Crystal record: WMo2CrN4 (P-3m1)

The starting structure is that of MoN (P6_3/mmc), with 1/4 of the Mo replaced by W and 1/4 of the Mo replaced by Cr in one ordered arrangement.

How was it computed?
Structure relaxed by LDA in the program VASP. Relaxed separately: the machine-learned potential PET-OMat-S.

Computing times, on virtual CPUs of a shared server
Method | k-points | One run
LDA (VASP) | 14×14×3 | 95 s on 1 CPU
r2SCAN (VASP) | 14×14×3 | 3.4 min on 2 CPUs
PET-OMat-S | n/a | under 1 s on 1 CPU
One run is the wall time to compute the 8-atom cell from scratch, at fixed geometry with those k-points, plus any analysis of its bands, orbitals and charges, which differs between methods.

The properties listed below are for a state with no moment on Cr. The density of states is a broadened average over interpolated bands, and can be 20% or more from the value at the Fermi level itself.

Where are the atoms?
data_WMo2CrN4
_symmetry_space_group_name_H-M 'P-3m1'
_symmetry_Int_Tables_number 164
_cell_length_a 2.799
_cell_length_b 2.799
_cell_length_c 10.958
_cell_angle_alpha 90
_cell_angle_beta 90
_cell_angle_gamma 120
loop_
_atom_site_label
_atom_site_fract_x
_atom_site_fract_y
_atom_site_fract_z
N1 0.3333 0.6667 0.3657
N2 0.3333 0.6667 0.1143
Cr1 0 0 0
Mo1 0 0 0.239
W1 0 0 0.5

What is known of its stability?
At 0 K, LDA finds no imaginary vibration at the zone centre, though PET-OMat-S finds it unstable, with imaginary vibration in a supercell of 32 atoms (down to 56i cm⁻¹).

What does the calculation predict?
Formation energy (eV/atom): LDA gives −0.793, PET-OMat-S gives −0.444
Volume per atom (Å³): LDA gives 9.29, PET-OMat-S gives 9.75
Bulk modulus (GPa): LDA gives 406, PET-OMat-S gives 325
Density of states at E_F (states/eV per atom): LDA gives 0.47
Shear modulus (GPa): LDA gives 241, PET-OMat-S gives 194
Debye temperature from elasticity (K): LDA gives 743, PET-OMat-S gives 671
Highest phonon at Γ (cm⁻¹): LDA gives 628, PET-OMat-S gives 573

It has no band gap in LDA, and the states at the Fermi level are mainly Cr d and Mo d.